Relaxed structures: WReS3Se

In WReS3Se, every W atom was replaced by V or Sn. Each began in the structure of WReS3Se, and the atoms and the lattice relaxed within its symmetry.

WReS3Se (P3m1), relaxed in vdW-DF3-opt1 (Quantum ESPRESSO):
{"group": "P3m1", "cell": {"a": 3.147, "c": 12.659}, "sites": [["Re", "1c", "2/3", "1/3", 0.2376], ["S", "1b", "1/3", "2/3", 0.1181], ["S", "1c", "2/3", "1/3", 0.6287], ["S", "1c", "2/3", "1/3", 0.8788], ["Se", "1b", "1/3", "2/3", 0.3831], ["W", "1b", "1/3", "2/3", 0.7538]]}

WReS3Se (P3m1), relaxed in vdW-DF2 (SIESTA):
{"group": "P3m1", "cell": {"a": 3.34, "c": 13.03}, "sites": [["Re", "1c", "2/3", "1/3", 0.2368], ["S", "1b", "1/3", "2/3", 0.1229], ["S", "1c", "2/3", "1/3", 0.6332], ["S", "1c", "2/3", "1/3", 0.8758], ["Se", "1b", "1/3", "2/3", 0.3768], ["W", "1b", "1/3", "2/3", 0.7545]]}

VReS3Se (P3m1), relaxed in r2SCAN+D3(BJ) (our DFT code):
{"group": "P3m1", "cell": {"a": 3.196, "c": 11.822}, "sites": [["Re", "1c", "2/3", "1/3", 0.243], ["S", "1b", "1/3", "2/3", 0.1178], ["S", "1c", "2/3", "1/3", 0.6279], ["S", "1c", "2/3", "1/3", 0.8726], ["Se", "1b", "1/3", "2/3", 0.3885], ["V", "1b", "1/3", "2/3", 0.7502]]}

VReS3Se (P3m1), relaxed in rVV10 (our DFT code):
{"group": "P3m1", "cell": {"a": 3.237, "c": 11.997}, "sites": [["Re", "1c", "2/3", "1/3", 0.242], ["S", "1b", "1/3", "2/3", 0.1159], ["S", "1c", "2/3", "1/3", 0.6281], ["S", "1c", "2/3", "1/3", 0.8732], ["Se", "1b", "1/3", "2/3", 0.3902], ["V", "1b", "1/3", "2/3", 0.7505]]}

VReS3Se (P3m1), relaxed in HSE06+D3(BJ) (our DFT code):
{"group": "P3m1", "cell": {"a": 3.101, "c": 11.45}, "sites": [["Re", "1c", "2/3", "1/3", 0.2427], ["S", "1b", "1/3", "2/3", 0.1103], ["S", "1c", "2/3", "1/3", 0.6239], ["S", "1c", "2/3", "1/3", 0.8763], ["Se", "1b", "1/3", "2/3", 0.397], ["V", "1b", "1/3", "2/3", 0.7497]]}

VReS3Se (P3m1), relaxed in vdW-DF2 (SIESTA):
{"group": "P3m1", "cell": {"a": 3.379, "c": 12.414}, "sites": [["Re", "1c", "2/3", "1/3", 0.2416], ["S", "1b", "1/3", "2/3", 0.1224], ["S", "1c", "2/3", "1/3", 0.6321], ["S", "1c", "2/3", "1/3", 0.8707], ["Se", "1b", "1/3", "2/3", 0.3816], ["V", "1b", "1/3", "2/3", 0.7516]]}

SnReS3Se (P3m1), unstable to distortion according to a learned potential, relaxed in rVV10 (our DFT code):
{"group": "P3m1", "cell": {"a": 3.518, "c": 12.058}, "sites": [["Re", "1c", "2/3", "1/3", 0.2426], ["S", "1b", "1/3", "2/3", 0.128], ["S", "1c", "2/3", "1/3", 0.6138], ["S", "1c", "2/3", "1/3", 0.8889], ["Se", "1b", "1/3", "2/3", 0.3745], ["Sn", "1b", "1/3", "2/3", 0.7522]]}

SnReS3Se (P3m1), unstable to distortion according to a learned potential, relaxed in vdW-DF3-opt1 (Quantum ESPRESSO):
{"group": "P3m1", "cell": {"a": 3.455, "c": 11.858}, "sites": [["Re", "1c", "2/3", "1/3", 0.2431], ["S", "1b", "1/3", "2/3", 0.1276], ["S", "1c", "2/3", "1/3", 0.6124], ["S", "1c", "2/3", "1/3", 0.8897], ["Se", "1b", "1/3", "2/3", 0.3754], ["Sn", "1b", "1/3", "2/3", 0.7519]]}

SnReS3Se (P3m1), unstable to distortion according to a learned potential, relaxed in HSE06+D3(BJ) (our DFT code):
{"group": "P3m1", "cell": {"a": 3.415, "c": 11.667}, "sites": [["Re", "1c", "2/3", "1/3", 0.2424], ["S", "1b", "1/3", "2/3", 0.1268], ["S", "1c", "2/3", "1/3", 0.614], ["S", "1c", "2/3", "1/3", 0.8896], ["Se", "1b", "1/3", "2/3", 0.3746], ["Sn", "1b", "1/3", "2/3", 0.7525]]}

SnReS3Se (P3m1), unstable to distortion according to a learned potential, relaxed in vdW-DF2 (SIESTA):
{"group": "P3m1", "cell": {"a": 3.622, "c": 12.591}, "sites": [["Re", "1c", "2/3", "1/3", 0.2408], ["S", "1b", "1/3", "2/3", 0.1296], ["S", "1c", "2/3", "1/3", 0.6174], ["S", "1c", "2/3", "1/3", 0.888], ["Se", "1b", "1/3", "2/3", 0.371], ["Sn", "1b", "1/3", "2/3", 0.7533]]}

VReS3Se (P3m1), held on the lattice of WReS3Se, spin-polarized, relaxed in r2SCAN+D3(BJ) (our DFT code):
{"group": "P3m1", "cell": {"a": 3.168, "c": 12.622}, "sites": [["Re", "1c", "2/3", "1/3", 0.2422], ["S", "1b", "1/3", "2/3", 0.123], ["S", "1c", "2/3", "1/3", 0.6339], ["S", "1c", "2/3", "1/3", 0.868], ["Se", "1b", "1/3", "2/3", 0.3819], ["V", "1b", "1/3", "2/3", 0.751]]}

VReS3Se (P3m1), held on the lattice of WReS3Se, spin-polarized, relaxed in rVV10 (our DFT code):
{"group": "P3m1", "cell": {"a": 3.21, "c": 12.78}, "sites": [["Re", "1c", "2/3", "1/3", 0.2411], ["S", "1b", "1/3", "2/3", 0.1215], ["S", "1c", "2/3", "1/3", 0.634], ["S", "1c", "2/3", "1/3", 0.8679], ["Se", "1b", "1/3", "2/3", 0.3848], ["V", "1b", "1/3", "2/3", 0.7507]]}

VReS3Se (P3m1), held on the lattice of WReS3Se, spin-polarized, relaxed in vdW-DF2 (SIESTA):
{"group": "P3m1", "cell": {"a": 3.343, "c": 13.017}, "sites": [["Re", "1c", "2/3", "1/3", 0.2408], ["S", "1b", "1/3", "2/3", 0.1256], ["S", "1c", "2/3", "1/3", 0.6359], ["S", "1c", "2/3", "1/3", 0.8678], ["Se", "1b", "1/3", "2/3", 0.378], ["V", "1b", "1/3", "2/3", 0.7519]]}
